Relaxed structures from a DFT study of Be on B's site in BP (F-43m)

They can include metastable forms and reference structures, such as a clean host or a free molecule. Learned potentials proposed many of the starting structures, and made any amorphous part.

A periodic cell (B26BeP27, charge -1), relaxed in r2SCAN:
54
Lattice="-6.8043 0 6.8043 0 6.8043 6.8043 -6.8043 6.8043 0" pbc="T T T"
Be -6.804 6.806 0.018
P -3.4 3.403 3.394
P -5.671 5.673 3.389
P -7.935 7.937 3.389
B -9.074 4.534 4.542
B -4.538 4.539 4.539
B -6.803 6.805 4.539
B -9.068 9.071 4.538
B -4.533 9.075 4.542
P -5.668 3.398 5.666
P -7.938 5.67 5.666
P -3.396 5.671 5.665
P -10.21 7.941 5.665
P -5.669 7.941 5.666
P -7.938 10.214 5.665
B -6.802 4.536 6.809
B -9.073 6.807 6.808
B -4.534 6.804 6.808
B -11.327 9.086 6.821
B -6.806 9.075 6.809
B -9.085 11.328 6.821
P -7.936 3.395 7.932
P -10.213 5.674 7.933
P -5.668 5.671 7.936
P -7.939 7.94 7.937
P -3.394 7.938 7.933
P -10.206 10.208 7.93
P -5.672 10.216 7.932
P -12.436 7.977 7.966
P -7.977 12.439 7.966
B -9.069 4.54 9.07
B -11.33 6.819 9.086
B -6.804 6.805 9.079
B -13.595 9.083 9.085
B -9.073 9.074 9.081
B -4.538 9.072 9.071
B -11.34 11.34 9.082
B -6.817 11.333 9.085
B -9.082 13.597 9.087
P -7.939 5.671 10.208
P -10.203 7.931 10.206
P -5.669 7.94 10.207
P -12.482 10.209 10.207
P -7.929 10.204 10.207
P -10.208 12.483 10.207
B -9.079 6.819 11.337
B -6.817 9.08 11.339
B -13.595 11.335 11.337
B -11.332 13.597 11.337
P -7.966 7.966 12.439
P -12.446 12.448 12.438
P -10.206 10.207 12.481
B -9.076 9.078 13.598
B -11.335 11.338 13.598

A periodic cell (B26BeP27, charge +1), relaxed in r2SCAN:
54
Lattice="-6.8043 0 6.8043 0 6.8043 6.8043 -6.8043 6.8043 0" pbc="T T T"
B -0.006 2.27 2.264
B -2.277 4.529 2.251
B -4.535 6.799 2.266
P -3.412 3.394 3.398
P -5.679 5.663 3.405
P -7.948 7.93 3.405
B -2.276 2.262 4.525
B -4.546 4.528 4.525
B -6.814 6.797 4.526
P -5.685 3.392 5.667
P -7.95 5.661 5.667
P -3.409 5.669 5.666
P -10.219 7.925 5.666
P -5.678 7.932 5.667
P -7.941 10.202 5.666
B -4.545 2.261 6.778
B -6.816 4.527 6.792
B -2.278 4.527 6.777
B -9.083 6.795 6.791
B -4.545 6.799 6.792
B -6.811 9.066 6.792
P -7.948 3.391 7.933
P -10.219 5.662 7.932
P -5.681 5.663 7.931
P -7.947 7.929 7.931
P -3.408 7.931 7.933
P -10.216 10.199 7.946
P -5.68 10.203 7.933
P -12.441 7.973 8.007
P -7.991 12.424 8.006
B -4.547 4.531 9.056
B -6.814 6.797 9.056
B -2.287 6.795 9.069
B -9.078 9.063 9.056
B -4.546 9.064 9.055
B -6.816 11.324 9.069
P -7.946 5.664 10.203
P -10.21 7.93 10.21
P -5.681 7.929 10.204
P -12.486 10.202 10.209
P -7.944 10.195 10.21
P -10.221 12.469 10.21
B -6.803 4.521 11.311
B -9.09 6.804 11.311
B -4.537 6.789 11.311
B -11.347 9.067 11.326
B -6.823 9.072 11.312
B -9.084 11.331 11.326
P -7.984 7.968 12.44
P -12.449 12.428 12.438
P -10.215 10.199 12.483
Be -6.809 6.795 13.578
B -9.09 9.073 13.582
B -11.342 11.325 13.582

A periodic cell (B26BeP27, net moment 1 μB), relaxed in r2SCAN:
54
Lattice="-6.8043 0 6.8043 0 6.8043 6.8043 -6.8043 6.8043 0" pbc="T T T"
B -4.533 2.274 2.268
B -6.807 4.532 2.281
B -9.078 6.803 2.282
P -3.396 3.408 3.405
P -5.667 5.677 3.406
P -7.933 7.943 3.406
B -9.07 4.539 4.54
B -4.532 4.543 4.541
B -11.328 6.799 4.528
B -6.799 6.811 4.542
B -9.065 9.078 4.541
P -5.669 3.404 5.673
P -7.934 5.674 5.674
P -3.393 5.679 5.674
P -10.205 7.941 5.673
P -5.664 7.946 5.676
P -7.929 10.218 5.674
Be -6.799 0.007 6.807
B -9.075 2.281 6.795
B -4.525 2.281 6.806
B -11.329 4.536 6.794
B -6.8 4.541 6.809
B -2.269 4.536 6.806
B -9.068 6.81 6.808
B -4.53 6.811 6.809
B -6.8 9.08 6.809
P -7.933 3.403 7.94
P -10.206 5.677 7.94
P -5.666 5.677 7.941
P -7.933 7.943 7.942
P -3.393 7.944 7.941
P -10.201 10.214 7.945
P -5.666 10.217 7.94
P -12.428 7.985 7.997
P -7.974 12.442 7.997
B -9.065 4.544 9.072
B -4.534 4.543 9.076
B -11.326 6.817 9.087
B -6.799 6.81 9.077
B -13.596 9.088 9.086
B -9.067 9.077 9.076
P -7.933 5.677 10.214
P -10.197 7.938 10.217
P -5.666 7.944 10.213
P -12.476 10.216 10.217
P -7.928 10.209 10.215
P -10.206 12.485 10.216
B -9.074 6.821 11.334
B -11.334 9.079 11.344
B -6.811 9.085 11.333
B -13.592 11.341 11.334
P -7.965 7.977 12.448
P -12.436 12.449 12.449
P -10.202 10.211 12.489

A periodic cell (B63BeP64, charge +1), relaxed in r2SCAN:
128
Lattice="-9.0723 0 9.0723 0 9.0723 9.0723 -9.0723 9.0723 0" pbc="T T T"
B -2.275 0.007 2.275
B -4.535 2.272 2.267
B -6.803 4.537 2.268
P -3.402 3.4 3.401
P -5.67 5.668 3.402
P -7.938 7.937 3.4
P -10.203 10.203 3.399
B -4.536 0.008 4.536
B -6.806 2.27 4.537
B -2.267 2.271 4.535
B -9.073 4.539 4.535
B -4.536 4.54 4.538
B -11.337 6.809 4.535
B -6.805 6.808 4.535
B -9.071 9.076 4.534
P -5.673 3.398 5.672
P -7.939 5.668 5.67
P -3.401 5.669 5.67
P -10.204 7.938 5.67
P -5.671 7.936 5.669
P -12.473 10.203 5.67
P -7.938 10.203 5.668
P -10.206 12.47 5.669
B -6.797 0.004 6.795
B -4.538 2.269 6.806
B -11.341 4.542 6.803
B -6.807 4.54 6.806
B -2.266 4.539 6.805
B -13.607 6.808 6.805
B -9.073 6.807 6.805
B -4.535 6.81 6.806
B -11.34 9.074 6.805
B -6.803 9.077 6.804
B -9.07 11.342 6.804
P -7.941 3.396 7.941
P -10.207 5.667 7.938
P -5.672 5.669 7.937
P -12.475 7.936 7.939
P -7.939 7.937 7.935
P -3.4 7.938 7.938
P -14.748 10.202 7.943
P -10.205 10.203 7.936
P -5.668 10.204 7.937
P -12.473 12.468 7.937
P -7.937 12.47 7.937
P -10.205 14.736 7.938
Be -9.071 0.018 9.073
B -13.609 4.54 9.07
B -9.072 4.541 9.073
B -4.534 4.54 9.07
B -11.341 6.807 9.071
B -6.805 6.809 9.072
B -13.61 9.075 9.074
B -9.072 9.075 9.072
B -4.535 9.076 9.072
B -11.339 11.34 9.072
B -6.803 11.343 9.071
B -15.861 11.364 9.083
B -9.071 13.611 9.073
B -11.353 15.867 9.079
P -10.205 3.397 10.204
P -12.475 5.667 10.205
P -7.939 5.669 10.206
P -14.744 7.936 10.206
P -10.208 7.935 10.205
P -5.672 7.938 10.205
P -12.475 10.203 10.206
P -7.937 10.204 10.204
P -3.399 10.204 10.202
P -14.735 12.481 10.203
P -10.206 12.468 10.206
P -5.669 12.471 10.205
P -12.484 14.728 10.203
P -7.936 14.735 10.207
P -16.967 10.244 10.252
P -10.249 16.947 10.252
B -11.34 4.541 11.339
B -6.804 4.541 11.34
B -13.609 6.808 11.339
B -9.073 6.809 11.34
B -4.535 6.81 11.337
B -11.339 9.075 11.341
B -6.806 9.075 11.34
B -13.609 11.343 11.34
B -9.072 11.341 11.341
B -11.339 13.612 11.339
B -9.062 2.292 11.355
B -15.861 9.086 11.355
B -9.077 15.866 11.354
P -10.207 5.668 12.472
P -12.475 7.936 12.472
P -7.939 7.936 12.474
P -14.734 10.196 12.482
P -10.207 10.204 12.475
P -5.671 10.204 12.472
P -17.015 12.48 12.481
P -12.476 12.47 12.47
P -7.938 12.47 12.473
P -14.741 14.737 12.47
P -10.203 14.728 12.483
P -12.479 17.004 12.479
B -9.071 4.541 13.61
B -11.339 6.809 13.608
B -6.803 6.806 13.605
B -13.607 9.079 13.609
B -9.073 9.075 13.609
B -15.876 11.344 13.606
B -11.343 11.346 13.606
B -13.607 13.613 13.608
P -10.207 7.936 14.744
P -12.482 10.2 14.733
P -7.942 10.203 14.746
P -14.743 12.468 14.739
P -10.206 12.479 14.734
P -17.01 14.728 14.732
P -12.473 14.739 14.74
P -14.738 17.001 14.736
B -11.355 9.089 15.861
B -13.609 11.345 15.874
B -9.084 11.364 15.86
B -15.875 13.61 15.875
B -18.136 15.866 15.861
P -10.25 10.243 16.968
P -12.482 12.479 17.011
P -14.733 14.727 17.01
P -16.968 16.947 16.969
B -11.356 11.365 18.134
B -15.861 15.865 18.137

A periodic cell (B63BeP64, net moment 1 μB), relaxed in r2SCAN:
128
Lattice="-9.0723 0 9.0723 0 9.0723 9.0723 -9.0723 9.0723 0" pbc="T T T"
P -3.401 3.401 3.4
P -5.671 5.67 3.4
P -7.941 7.939 3.396
P -10.204 10.204 3.396
B -4.534 0.001 4.532
B -6.806 2.268 4.536
B -2.266 2.268 4.532
B -4.535 4.539 4.534
B -11.34 6.804 4.535
B -6.806 6.807 4.532
B -9.072 9.073 4.533
P -5.67 3.402 5.67
P -7.939 5.669 5.667
P -3.401 5.67 5.671
P -10.207 7.938 5.669
P -5.669 7.938 5.667
P -12.476 10.206 5.669
P -7.939 10.204 5.669
P -10.207 12.475 5.667
B -4.538 2.268 6.805
B -11.341 4.54 6.802
B -6.806 4.538 6.804
B -2.265 4.538 6.804
B -13.608 6.805 6.804
B -9.072 6.805 6.801
B -4.534 6.808 6.804
B -11.34 9.074 6.801
B -6.804 9.072 6.801
B -9.073 11.341 6.801
B -4.538 11.341 6.802
B -6.805 13.608 6.802
P -7.942 3.398 7.938
P -10.206 5.672 7.937
P -5.669 5.669 7.937
P -12.473 7.938 7.937
P -7.938 7.937 7.938
P -3.397 7.94 7.938
P -14.747 10.203 7.939
P -10.207 10.205 7.938
P -5.672 10.204 7.938
P -12.476 12.475 7.937
P -7.939 12.47 7.938
P -10.204 14.743 7.937
Be -9.071 0.009 9.073
B -9.074 4.537 9.07
B -11.34 6.806 9.072
B -6.803 6.805 9.07
B -13.61 9.072 9.07
B -9.072 9.073 9.07
B -4.534 9.075 9.069
B -11.341 11.342 9.07
B -6.804 11.34 9.072
B -15.862 11.36 9.081
B -13.609 13.608 9.075
B -9.07 13.611 9.07
B -11.355 15.863 9.08
P -10.207 3.398 10.203
P -12.476 5.669 10.204
P -7.941 5.67 10.203
P -14.747 7.938 10.203
P -10.206 7.938 10.206
P -5.67 7.94 10.203
P -16.968 10.247 10.247
P -12.475 10.204 10.203
P -7.938 10.205 10.207
P -3.398 10.207 10.202
P -14.738 12.479 10.201
P -10.205 12.472 10.203
P -5.669 12.474 10.204
P -12.483 14.731 10.2
P -7.937 14.742 10.204
P -10.25 16.956 10.247
B -11.339 4.539 11.338
B -6.803 4.541 11.337
B -13.609 6.808 11.337
B -9.072 6.805 11.339
B -4.538 6.804 11.335
B -11.341 9.073 11.339
B -6.803 9.073 11.339
B -2.28 9.069 11.35
B -13.606 11.342 11.337
B -9.072 11.342 11.339
B -4.535 11.341 11.337
B -11.341 13.608 11.336
B -6.805 13.609 11.337
B -15.861 9.085 11.354
B -18.134 11.361 11.354
B -9.082 15.862 11.353
P -10.206 5.67 12.476
P -12.476 7.938 12.475
P -7.94 7.94 12.472
P -14.736 10.203 12.479
P -10.204 10.203 12.472
P -5.67 10.206 12.475
P -17.011 12.479 12.477
P -12.473 12.47 12.473
P -7.938 12.474 12.475
P -14.745 14.743 12.473
P -10.205 14.731 12.481
P -12.48 17.006 12.478
B -11.338 6.809 13.609
B -6.807 6.807 13.606
B -13.61 9.079 13.604
B -9.072 9.073 13.609
B -15.876 11.342 13.608
B -11.339 11.34 13.606
B -18.14 13.607 13.604
B -13.609 13.61 13.604
B -9.077 13.61 13.604
P -10.204 7.94 14.748
P -12.484 10.201 14.732
P -7.941 10.205 14.747
P -14.742 12.472 14.741
P -10.204 12.483 14.733
P -17.015 14.728 14.73
P -12.476 14.74 14.741
P -14.735 17.009 14.734
B -11.356 9.088 15.859
B -9.086 11.361 15.858
B -18.132 15.862 15.859
B -15.865 18.14 15.862
P -10.248 10.246 16.967
P -12.482 12.481 17.01
P -14.732 14.729 17.012
P -16.967 16.956 16.966
B -11.357 11.361 18.13
B -13.608 13.608 18.139
B -15.86 15.861 18.131

A periodic cell (B63BeP64, charge -1), relaxed in r2SCAN:
128
Lattice="-9.0723 0 9.0723 0 9.0723 9.0723 -9.0723 9.0723 0" pbc="T T T"
P -3.401 3.4 3.402
P -5.67 5.67 3.402
P -7.938 7.939 3.396
P -10.205 10.205 3.396
B -4.536 4.535 4.537
B -11.341 6.804 4.535
B -6.806 6.807 4.535
B -9.072 9.072 4.533
B -11.337 11.337 4.535
B -6.804 11.342 4.536
P -5.67 3.4 5.671
P -7.937 5.668 5.668
P -3.401 5.67 5.672
P -10.205 7.939 5.669
P -5.668 7.938 5.669
P -12.476 10.206 5.669
P -7.939 10.206 5.67
P -10.207 12.476 5.668
B -11.341 4.537 6.803
B -6.806 4.535 6.807
B -13.609 6.805 6.803
B -9.072 6.803 6.804
B -4.535 6.807 6.807
B -11.341 9.072 6.804
B -6.804 9.072 6.804
B -13.61 11.337 6.808
B -9.072 11.341 6.804
B -4.537 11.342 6.803
B -11.337 13.609 6.808
B -6.804 13.609 6.804
P -7.939 3.396 7.939
P -10.206 5.669 7.939
P -5.668 5.668 7.938
P -12.475 7.938 7.939
P -7.938 7.937 7.939
P -3.395 7.939 7.938
P -14.749 10.205 7.94
P -10.207 10.206 7.938
P -5.67 10.206 7.939
P -12.477 12.476 7.938
P -7.939 12.475 7.939
P -10.205 14.749 7.939
Be -9.073 0.002 9.071
B -9.072 4.534 9.072
B -11.341 6.803 9.073
B -6.803 6.803 9.073
B -13.611 9.072 9.073
B -9.072 9.073 9.073
B -4.534 9.072 9.072
B -11.341 11.342 9.073
B -6.804 11.341 9.073
B -15.863 11.355 9.085
B -13.608 13.609 9.079
B -9.072 13.612 9.072
B -11.354 15.864 9.085
P -10.206 3.396 10.205
P -12.476 5.668 10.207
P -7.939 5.669 10.206
P -14.748 7.939 10.206
P -10.207 7.937 10.208
P -5.669 7.938 10.206
P -16.97 10.246 10.246
P -12.476 10.206 10.206
P -7.938 10.207 10.208
P -3.396 10.205 10.204
P -14.736 12.481 10.201
P -10.205 12.476 10.206
P -5.668 12.475 10.207
P -12.48 14.737 10.201
P -7.938 14.749 10.206
P -10.244 16.971 10.245
B -11.338 4.535 11.338
B -6.803 4.536 11.341
B -13.61 6.807 11.338
B -9.072 6.803 11.342
B -4.536 6.804 11.341
B -11.341 9.073 11.341
B -6.803 9.072 11.341
B -13.608 11.342 11.341
B -9.072 11.342 11.342
B -4.535 11.337 11.338
B -11.341 13.609 11.341
B -6.806 13.61 11.338
B -15.861 9.086 11.355
B -18.131 11.355 11.354
B -9.085 15.863 11.354
B -11.353 18.132 11.353
P -10.207 5.668 12.477
P -12.476 7.938 12.477
P -7.939 7.938 12.476
P -14.735 10.203 12.482
P -10.206 10.206 12.476
P -5.668 10.205 12.477
P -17.015 12.481 12.481
P -12.474 12.475 12.474
P -7.937 12.476 12.477
P -14.743 14.744 12.473
P -10.202 14.736 12.481
P -12.48 17.016 12.48
B -11.338 6.807 13.61
B -6.803 6.804 13.608
B -13.609 9.078 13.608
B -9.073 9.072 13.61
B -11.342 11.342 13.608
B -6.807 11.337 13.61
B -18.139 13.609 13.609
B -13.609 13.61 13.609
B -9.078 13.61 13.608
B -13.608 18.138 13.608
P -10.206 7.939 14.748
P -12.482 10.203 14.735
P -7.939 10.205 14.748
P -14.744 12.474 14.743
P -10.202 12.482 14.735
P -17.015 14.736 14.736
P -12.473 14.744 14.743
P -14.736 17.016 14.736
B -11.356 9.087 15.861
B -9.086 11.356 15.861
B -18.131 15.863 15.862
B -15.863 18.132 15.863
P -10.247 10.247 16.969
P -12.482 12.482 17.015
P -14.735 14.736 17.015
P -16.971 16.971 16.971
B -11.355 11.356 18.131
B -13.609 13.609 18.139
B -15.862 15.863 18.131

A periodic cell (B26BeP27, charge +1), relaxed in HSE06:
54
Lattice="-6.8043 0 6.8043 0 6.8043 6.8043 -6.8043 6.8043 0" pbc="T T T"
B -0.008 2.271 2.264
B -2.276 4.529 2.253
B -4.535 6.797 2.265
P -3.411 3.395 3.398
P -5.679 5.663 3.407
P -7.948 7.93 3.407
B -2.277 2.261 4.525
B -4.546 4.527 4.525
B -6.813 6.797 4.526
B -4.544 9.066 4.522
P -5.688 3.393 5.666
P -7.948 5.662 5.668
P -3.409 5.67 5.665
P -10.217 7.923 5.665
P -5.678 7.931 5.668
P -7.941 10.2 5.665
B -4.546 2.26 6.772
B -6.816 4.528 6.792
B -2.276 4.529 6.772
B -9.082 6.795 6.793
B -4.544 6.799 6.792
B -6.811 9.066 6.792
P -7.948 3.392 7.932
P -10.217 5.661 7.932
P -5.682 5.666 7.929
P -7.944 7.928 7.929
P -3.41 7.933 7.932
P -10.215 10.199 7.95
P -5.678 10.2 7.932
P -12.439 7.975 8.015
P -7.992 12.422 8.015
B -4.55 4.533 9.054
B -6.813 6.796 9.057
B -2.289 6.797 9.069
B -9.077 9.06 9.054
B -4.546 9.065 9.058
B -6.814 11.322 9.068
P -7.945 5.664 10.203
P -10.21 7.929 10.21
P -5.682 7.929 10.203
P -12.486 10.202 10.21
P -7.946 10.195 10.209
P -10.221 12.467 10.21
B -6.803 4.522 11.311
B -9.09 6.805 11.31
B -4.537 6.789 11.309
B -6.824 9.072 11.31
B -9.083 11.332 11.326
P -7.984 7.97 12.441
P -12.446 12.428 12.441
P -10.216 10.198 12.481
Be -6.813 6.797 13.572
B -9.091 9.074 13.582
B -11.34 11.323 13.583

A periodic cell (B26BeP27, net moment 1 μB), relaxed in HSE06:
54
Lattice="-6.8043 0 6.8043 0 6.8043 6.8043 -6.8043 6.8043 0" pbc="T T T"
B -4.533 2.274 2.268
B -6.807 4.532 2.281
B -9.078 6.803 2.282
P -3.396 3.408 3.405
P -5.667 5.677 3.406
P -7.933 7.943 3.406
B -9.07 4.539 4.54
B -4.532 4.543 4.541
B -11.328 6.799 4.528
B -6.799 6.811 4.542
B -9.065 9.078 4.541
P -5.669 3.404 5.673
P -7.934 5.674 5.674
P -3.393 5.679 5.674
P -10.205 7.941 5.673
P -5.664 7.946 5.676
P -7.929 10.218 5.674
Be -6.799 0.007 6.807
B -9.075 2.281 6.795
B -4.525 2.281 6.806
B -11.329 4.536 6.794
B -6.8 4.541 6.809
B -2.269 4.536 6.806
B -9.068 6.81 6.808
B -4.53 6.811 6.809
B -6.8 9.08 6.809
P -7.933 3.403 7.94
P -10.206 5.677 7.94
P -5.666 5.677 7.941
P -7.933 7.943 7.942
P -3.393 7.944 7.941
P -10.201 10.214 7.945
P -5.666 10.217 7.94
P -12.428 7.985 7.997
P -7.974 12.442 7.997
B -9.065 4.544 9.072
B -4.534 4.543 9.076
B -11.326 6.817 9.087
B -6.799 6.81 9.077
B -13.596 9.088 9.086
B -9.067 9.077 9.076
P -7.933 5.677 10.214
P -10.197 7.938 10.217
P -5.666 7.944 10.213
P -12.476 10.216 10.217
P -7.928 10.209 10.215
P -10.206 12.485 10.216
B -9.074 6.821 11.334
B -11.334 9.079 11.344
B -6.811 9.085 11.333
B -13.592 11.341 11.334
P -7.965 7.977 12.448
P -12.436 12.449 12.449
P -10.202 10.211 12.489

A periodic cell (B26BeP27, charge -1), relaxed in HSE06:
54
Lattice="-6.8043 0 6.8043 0 6.8043 6.8043 -6.8043 6.8043 0" pbc="T T T"
Be -6.804 6.806 0.018
P -3.4 3.403 3.394
P -5.671 5.673 3.389
P -7.935 7.937 3.389
B -9.074 4.534 4.542
B -4.538 4.539 4.539
B -6.803 6.805 4.539
B -9.068 9.071 4.538
B -4.533 9.075 4.542
P -5.668 3.398 5.666
P -7.938 5.67 5.666
P -3.396 5.671 5.665
P -10.21 7.941 5.665
P -5.669 7.941 5.666
P -7.938 10.214 5.665
B -6.802 4.536 6.809
B -9.073 6.807 6.808
B -4.534 6.804 6.808
B -11.327 9.086 6.821
B -6.806 9.075 6.809
B -9.085 11.328 6.821
P -7.936 3.395 7.932
P -10.213 5.674 7.933
P -5.668 5.671 7.936
P -7.939 7.94 7.937
P -3.394 7.938 7.933
P -10.206 10.208 7.93
P -5.672 10.216 7.932
P -12.436 7.977 7.966
P -7.977 12.439 7.966
B -9.069 4.54 9.07
B -11.33 6.819 9.086
B -6.804 6.805 9.079
B -13.595 9.083 9.085
B -9.073 9.074 9.081
B -4.538 9.072 9.071
B -11.34 11.34 9.082
B -6.817 11.333 9.085
B -9.082 13.597 9.087
P -7.939 5.671 10.208
P -10.203 7.931 10.206
P -5.669 7.94 10.207
P -12.482 10.209 10.207
P -7.929 10.204 10.207
P -10.208 12.483 10.207
B -9.079 6.819 11.337
B -6.817 9.08 11.339
B -13.595 11.335 11.337
B -11.332 13.597 11.337
P -7.966 7.966 12.439
P -12.446 12.448 12.438
P -10.206 10.207 12.481
B -9.076 9.078 13.598
B -11.335 11.338 13.598

A periodic cell (B26BeP27, charge +1), relaxed in DD-RSH-CAM:
54
Lattice="-6.8043 0 6.8043 0 6.8043 6.8043 -6.8043 6.8043 0" pbc="T T T"
B -0.006 2.27 2.264
B -2.277 4.529 2.251
B -4.535 6.799 2.266
P -3.412 3.394 3.398
P -5.679 5.663 3.405
P -7.948 7.93 3.405
B -2.276 2.262 4.525
B -4.546 4.528 4.525
B -6.814 6.797 4.526
P -5.685 3.392 5.667
P -7.95 5.661 5.667
P -3.409 5.669 5.666
P -10.219 7.925 5.666
P -5.678 7.932 5.667
P -7.941 10.202 5.666
B -4.545 2.261 6.778
B -6.816 4.527 6.792
B -2.278 4.527 6.777
B -9.083 6.795 6.791
B -4.545 6.799 6.792
B -6.811 9.066 6.792
P -7.948 3.391 7.933
P -10.219 5.662 7.932
P -5.681 5.663 7.931
P -7.947 7.929 7.931
P -3.408 7.931 7.933
P -10.216 10.199 7.946
P -5.68 10.203 7.933
P -12.441 7.973 8.007
P -7.991 12.424 8.006
B -4.547 4.531 9.056
B -6.814 6.797 9.056
B -2.287 6.795 9.069
B -9.078 9.063 9.056
B -4.546 9.064 9.055
B -6.816 11.324 9.069
P -7.946 5.664 10.203
P -10.21 7.93 10.21
P -5.681 7.929 10.204
P -12.486 10.202 10.209
P -7.944 10.195 10.21
P -10.221 12.469 10.21
B -6.803 4.521 11.311
B -9.09 6.804 11.311
B -4.537 6.789 11.311
B -11.347 9.067 11.326
B -6.823 9.072 11.312
B -9.084 11.331 11.326
P -7.984 7.968 12.44
P -12.449 12.428 12.438
P -10.215 10.199 12.483
Be -6.809 6.795 13.578
B -9.09 9.073 13.582
B -11.342 11.325 13.582

A periodic cell (B26BeP27, net moment 1 μB), relaxed in DD-RSH-CAM:
54
Lattice="-6.8043 0 6.8043 0 6.8043 6.8043 -6.8043 6.8043 0" pbc="T T T"
B -4.533 2.274 2.268
B -6.807 4.532 2.281
B -9.078 6.803 2.282
P -3.396 3.408 3.405
P -5.667 5.677 3.406
P -7.933 7.943 3.406
B -9.07 4.539 4.54
B -4.532 4.543 4.541
B -11.328 6.799 4.528
B -6.799 6.811 4.542
B -9.065 9.078 4.541
P -5.669 3.404 5.673
P -7.934 5.674 5.674
P -3.393 5.679 5.674
P -10.205 7.941 5.673
P -5.664 7.946 5.676
P -7.929 10.218 5.674
Be -6.799 0.007 6.807
B -9.075 2.281 6.795
B -4.525 2.281 6.806
B -11.329 4.536 6.794
B -6.8 4.541 6.809
B -2.269 4.536 6.806
B -9.068 6.81 6.808
B -4.53 6.811 6.809
B -6.8 9.08 6.809
P -7.933 3.403 7.94
P -10.206 5.677 7.94
P -5.666 5.677 7.941
P -7.933 7.943 7.942
P -3.393 7.944 7.941
P -10.201 10.214 7.945
P -5.666 10.217 7.94
P -12.428 7.985 7.997
P -7.974 12.442 7.997
B -9.065 4.544 9.072
B -4.534 4.543 9.076
B -11.326 6.817 9.087
B -6.799 6.81 9.077
B -13.596 9.088 9.086
B -9.067 9.077 9.076
P -7.933 5.677 10.214
P -10.197 7.938 10.217
P -5.666 7.944 10.213
P -12.476 10.216 10.217
P -7.928 10.209 10.215
P -10.206 12.485 10.216
B -9.074 6.821 11.334
B -11.334 9.079 11.344
B -6.811 9.085 11.333
B -13.592 11.341 11.334
P -7.965 7.977 12.448
P -12.436 12.449 12.449
P -10.202 10.211 12.489

A periodic cell (B26BeP27, charge -1), relaxed in DD-RSH-CAM:
54
Lattice="-6.8043 0 6.8043 0 6.8043 6.8043 -6.8043 6.8043 0" pbc="T T T"
Be -6.804 6.806 0.018
P -3.4 3.403 3.394
P -5.671 5.673 3.389
P -7.935 7.937 3.389
B -9.074 4.534 4.542
B -4.538 4.539 4.539
B -6.803 6.805 4.539
B -9.068 9.071 4.538
B -4.533 9.075 4.542
P -5.668 3.398 5.666
P -7.938 5.67 5.666
P -3.396 5.671 5.665
P -10.21 7.941 5.665
P -5.669 7.941 5.666
P -7.938 10.214 5.665
B -6.802 4.536 6.809
B -9.073 6.807 6.808
B -4.534 6.804 6.808
B -11.327 9.086 6.821
B -6.806 9.075 6.809
B -9.085 11.328 6.821
P -7.936 3.395 7.932
P -10.213 5.674 7.933
P -5.668 5.671 7.936
P -7.939 7.94 7.937
P -3.394 7.938 7.933
P -10.206 10.208 7.93
P -5.672 10.216 7.932
P -12.436 7.977 7.966
P -7.977 12.439 7.966
B -9.069 4.54 9.07
B -11.33 6.819 9.086
B -6.804 6.805 9.079
B -13.595 9.083 9.085
B -9.073 9.074 9.081
B -4.538 9.072 9.071
B -11.34 11.34 9.082
B -6.817 11.333 9.085
B -9.082 13.597 9.087
P -7.939 5.671 10.208
P -10.203 7.931 10.206
P -5.669 7.94 10.207
P -12.482 10.209 10.207
P -7.929 10.204 10.207
P -10.208 12.483 10.207
B -9.079 6.819 11.337
B -6.817 9.08 11.339
B -13.595 11.335 11.337
B -11.332 13.597 11.337
P -7.966 7.966 12.439
P -12.446 12.448 12.438
P -10.206 10.207 12.481
B -9.076 9.078 13.598
B -11.335 11.338 13.598
